Relaxed structures: SnO2

The outermost plane of O on both faces of a (100) film of SnO2 was replaced by S or Se. The film has 24 atoms in its cell. They relaxed, at the in-plane lattice that an earlier step gave it.

A (100) film of SnO2, about 11 Å thick, relaxed in PBEsol (VASP):
24
Lattice="3.1912 0 0 0 10.66 0 0 0 22.806" pbc="T T F"
O 1.596 3.512 6.195
Sn 0 3.455 7.394
O 0 5.639 7.637
O 0 8.215 7.889
Sn 1.596 6.856 8.027
O 0 1.416 8.141
O 1.596 3.532 8.879
Sn 1.596 1.559 9.451
O 1.596 10.134 9.711
O 1.596 7.455 9.98
Sn 0 8.863 9.963
O 0 1.661 10.822
O 0 8.999 11.984
Sn 0 1.797 12.843
O 1.596 3.205 12.826
O 1.596 0.526 13.095
Sn 1.596 9.101 13.355
O 1.596 7.128 13.927
O 0 9.244 14.665
Sn 1.596 3.804 14.779
O 0 2.445 14.917
O 0 5.021 15.169
Sn 0 7.205 15.412
O 1.596 7.148 16.611

A (100) film of SnO2, about 11 Å thick, relaxed in PBE+D3 (SIESTA):
24
Lattice="3.1912 0 0 0 10.66 0 0 0 22.806" pbc="T T F"
O 1.596 3.383 5.936
Sn 0 3.404 7.187
O 0 5.672 7.324
O 0 8.298 7.799
Sn 1.596 6.888 7.864
O 0 1.351 8.058
O 1.596 3.585 8.698
Sn 1.596 1.599 9.398
O 1.596 10.138 9.789
O 1.596 7.362 9.91
Sn 0 8.815 9.953
O 0 1.811 10.783
O 0 8.849 12.023
Sn 0 1.845 12.853
O 1.596 3.298 12.896
O 1.596 0.522 13.017
Sn 1.596 9.061 13.408
O 1.596 7.075 14.108
O 0 9.309 14.748
Sn 1.596 3.772 14.942
O 0 2.362 15.007
O 0 4.988 15.482
Sn 0 7.257 15.62
O 1.596 7.277 16.87

A (100) film of SnO2, about 11 Å thick, with S for the outermost O, relaxed in PBEsol (VASP):
24
Lattice="3.1912 0 0 0 10.66 0 0 0 23.3164" pbc="T T F"
S 1.596 3.374 5.805
Sn 0 3.414 7.638
O 0 5.576 7.914
O 0 8.183 8.156
Sn 1.596 6.825 8.264
O 0 1.375 8.39
O 1.596 3.475 9.017
Sn 1.596 1.489 9.7
O 1.596 10.093 10.016
O 1.596 7.404 10.245
Sn 0 8.796 10.234
O 0 1.712 11.047
O 0 8.948 12.269
Sn 0 1.864 13.082
O 1.596 3.256 13.072
O 1.596 0.567 13.301
Sn 1.596 9.171 13.616
O 1.596 7.185 14.299
O 0 9.285 14.926
Sn 1.596 3.835 15.052
O 0 2.477 15.16
O 0 5.084 15.402
Sn 0 7.246 15.678
S 1.596 7.286 17.511

A (100) film of SnO2, about 11 Å thick, with S for the outermost O, relaxed in PBE+D3 (SIESTA):
24
Lattice="3.1912 0 0 0 10.66 0 0 0 23.3164" pbc="T T F"
S 1.596 3.214 5.577
Sn 0 3.374 7.448
O 0 5.613 7.585
Sn 1.596 6.86 8.1
O 0 8.268 8.06
O 0 1.322 8.304
O 1.596 3.536 8.867
Sn 1.596 1.527 9.653
O 1.596 10.099 10.082
O 1.596 7.314 10.169
Sn 0 8.752 10.221
O 0 1.854 11.008
O 0 8.806 12.308
Sn 0 1.908 13.096
O 1.596 3.346 13.147
O 1.596 0.561 13.234
Sn 1.596 9.133 13.663
O 1.596 7.124 14.449
O 0 9.338 15.012
Sn 1.596 3.8 15.217
O 0 2.392 15.257
O 0 5.047 15.731
Sn 0 7.286 15.869
S 1.596 7.446 17.74

A (100) film of SnO2, about 11 Å thick, with Se for the outermost O, relaxed in PBEsol (VASP):
24
Lattice="3.1912 0 0 0 10.66 0 0 0 23.3164" pbc="T T F"
Se 1.596 3.325 5.642
Sn 0 3.424 7.656
O 0 5.577 7.891
O 0 8.197 8.139
Sn 1.596 6.839 8.231
O 0 1.384 8.401
O 1.596 3.481 9.016
Sn 1.596 1.488 9.714
O 1.596 10.096 10.022
O 1.596 7.405 10.222
Sn 0 8.791 10.221
O 0 1.727 11.054
O 0 8.933 12.262
Sn 0 1.869 13.096
O 1.596 3.255 13.094
O 1.596 0.564 13.294
Sn 1.596 9.172 13.602
O 1.596 7.179 14.3
O 0 9.276 14.915
Sn 1.596 3.821 15.085
O 0 2.463 15.178
O 0 5.083 15.425
Sn 0 7.236 15.66
Se 1.596 7.335 17.675

A (100) film of SnO2, about 11 Å thick, with Se for the outermost O, relaxed in PBE+D3 (SIESTA):
24
Lattice="3.1912 0 0 0 10.66 0 0 0 23.3164" pbc="T T F"
Se 1.596 3.16 5.412
Sn 0 3.382 7.47
O 0 5.607 7.567
O 0 8.276 8.045
Sn 1.596 6.869 8.071
O 0 1.326 8.314
O 1.596 3.537 8.875
Sn 1.596 1.518 9.667
O 1.596 10.095 10.086
O 1.596 7.309 10.151
Sn 0 8.741 10.21
O 0 1.864 11.015
O 0 8.796 12.302
Sn 0 1.919 13.107
O 1.596 0.565 13.23
O 1.596 3.351 13.165
Sn 1.596 9.142 13.649
O 1.596 7.123 14.442
O 0 9.334 15.002
Sn 1.596 3.791 15.246
O 0 2.384 15.271
O 0 5.053 15.749
Sn 0 7.278 15.846
Se 1.596 7.5 17.904
